Computed properties of Cd3HgSTe3 (R3m)

The starting structure is that of CdTe (F-43m), with 1/4 of the Cd replaced by Hg and 1/4 of the Te replaced by S in one ordered arrangement.

How was it computed?
The geometry is from PBEsol (our DFT code, 420 eV cutoff) under symmetry constraints. Single-point runs followed with the hybrid HSE06@PBE (GPAW). Values from the machine-learned potential PET-OMat-S+D3(BJ) follow a separate relaxation.

Computing times, on virtual CPUs of a shared Intel Xeon (Granite Rapids) server
Method | k-points | One run
PBEsol (our DFT code) | 4×4×4 | 53 s on 1 CPU
r2SCAN (our DFT code) | 4×4×4 | 46 s on 1 CPU
HSE06@PBE (GPAW) | 3×3×3 | not given
PET-OMat-S+D3(BJ) | n/a | under 1 s on 1 CPU
One run is the wall time to compute the 8-atom cell from scratch, at fixed geometry with those k-points, plus any analysis of its bands, orbitals and charges, which differs between methods.

Spin-orbit coupling is left out of the properties listed below, though the crystal holds Hg and Te. The formation energy's elemental references include the S8 molecule.

What does the calculation predict?
Property | Method and value
Band gap (eV) | PBEsol gives 0.21, HSE06@PBE gives 0.99
Formation energy (eV/atom) | PBEsol gives −0.349, PET-OMat-S+D3(BJ) gives −0.335
Volume per atom (Å³) | PBEsol gives 31.66, PET-OMat-S+D3(BJ) gives 32.11
Bulk modulus (GPa) | PBEsol gives 44, PET-OMat-S+D3(BJ) gives 36

The PBEsol gap is so narrow that the bands may be crossed or inverted. r2SCAN in our DFT code disagrees on the formation energy, giving −0.498 eV/atom.

What is known of its stability?
At 0 K, PBEsol finds no imaginary vibration at the zone centre.

Where are the atoms?
data_Cd3HgSTe3
_symmetry_space_group_name_H-M 'R3m'
_symmetry_Int_Tables_number 160
_cell_length_a 8.971
_cell_length_b 8.971
_cell_length_c 10.904
_cell_angle_alpha 90
_cell_angle_beta 90
_cell_angle_gamma 120
loop_
_atom_site_label
_atom_site_fract_x
_atom_site_fract_y
_atom_site_fract_z
S1 0 0 0.7453
Cd1 0.3618 0.1809 0.1649
Te1 0.1626 0.3251 0.0873
Hg1 0 0 0.4982